Relaxed structures: InAlP2

The amount of Sn in InAlP2 was varied, by putting it in place of one In atom in cells of 40 and 16 atoms. In each cell the atoms and the lattice relaxed.

Sn substituting for In in InAlP2 (P-4m2), 10% Sn, relaxed in PBEsol (GPAW):
{"group": "I-4", "cell": {"a": 12.641, "c": 11.385}, "sites": [["Al", "2c", 0, 0.5, 0.25], ["Al", "2d", 0, 0.5, 0.75], ["Al", "8g", 0.0985, 0.201, 0.7499], ["Al", "8g", 0.102, 0.2001, 0.2507], ["In", "2b", 0, 0, 0.5], ["In", "8g", 0.0991, 0.6998, 0.4998], ["In", "8g", 0.1011, 0.6989, 0.998], ["P", "8g", 0.05, 0.8491, 0.136], ["P", "8g", 0.0501, 0.85, 0.6356], ["P", "8g", 0.0501, 0.3505, 0.8644], ["P", "8g", 0.0507, 0.35, 0.3635], ["P", "8g", 0.2484, 0.7506, 0.3634], ["Sn", "2a", 0, 0, 0]]}

Sn substituting for In in InAlP2 (P-4m2), 25% Sn, relaxed in PBEsol (GPAW):
{"group": "I-4m2", "cell": {"a": 7.997, "c": 11.457}, "sites": [["Al", "8h", 0.2485, 0.2515, 0.75], ["In", "2b", 0, 0, 0.5], ["In", "4f", 0, 0.5, 0.501], ["P", "8i", 0, 0.2497, 0.6355], ["P", "8i", 0, 0.2535, 0.1383], ["Sn", "2a", 0, 0, 0]]}
